Relaxed structures: ZrSnS2Se2

The amount of As in ZrSnS2Se2 was varied, by putting it in place of one S atom (site 1 of 2) in cells of 24 and 12 atoms. In each cell the atoms and the lattice relaxed.

ZrSnS2Se2 (P3m1), relaxed in PBE+D3(BJ) (VASP):
{"group": "P3m1", "cell": {"a": 3.708, "c": 11.924}, "sites": [["S", "1a", 0, 0, 0.9995], ["S", "1b", "1/3", "2/3", 0.7539], ["Se", "1a", 0, 0, 0.5086], ["Se", "1c", "2/3", "1/3", 0.2384], ["Sn", "1c", "2/3", "1/3", 0.8765], ["Zr", "1b", "1/3", "2/3", 0.3731]]}

As substituting for S (site 1 of 2) in ZrSnS2Se2 (P3m1), 12.5% As, spin-polarized, relaxed in PBE+D3(BJ) (VASP):
{"group": "P3m1", "cell": {"a": 7.438, "c": 11.785}, "sites": [["As", "1a", 0, 0, 0.7354], ["S", "1b", "1/3", "2/3", 0.9965], ["S", "3d", 0.3355, 0.1678, 0.0045], ["S", "3d", 0.5024, 0.0048, 0.7535], ["Se", "1b", "1/3", "2/3", 0.512], ["Se", "1c", "2/3", "1/3", 0.2394], ["Se", "3d", 0.1681, 0.3361, 0.2374], ["Se", "3d", 0.3295, 0.1647, 0.5105], ["Sn", "1c", "2/3", "1/3", 0.8802], ["Sn", "3d", 0.1652, 0.3304, 0.8746], ["Zr", "1a", 0, 0, 0.3686], ["Zr", "3d", 0.5001, 0.0001, 0.3753]]}

As substituting for S (site 1 of 2) in ZrSnS2Se2 (P3m1), 25% As, relaxed in PBE+D3(BJ) (VASP):
12
Lattice="1.8427 -3.1917 0 -3.6855 0 0 0 0 -24.3626" pbc="T T T"
S 0 0 -24.311
Sn 0 -2.128 -22.836
S -1.843 -1.064 -21.366
Se 0 0 -18.438
Zr -1.843 -1.064 -16.81
Se 0 -2.128 -15.193
S 0 0 -12.36
Sn 0 -2.128 -10.852
As -1.843 -1.064 -9.016
Se 0 0 -6.048
Zr -1.843 -1.064 -4.417
Se 0 -2.128 -2.8
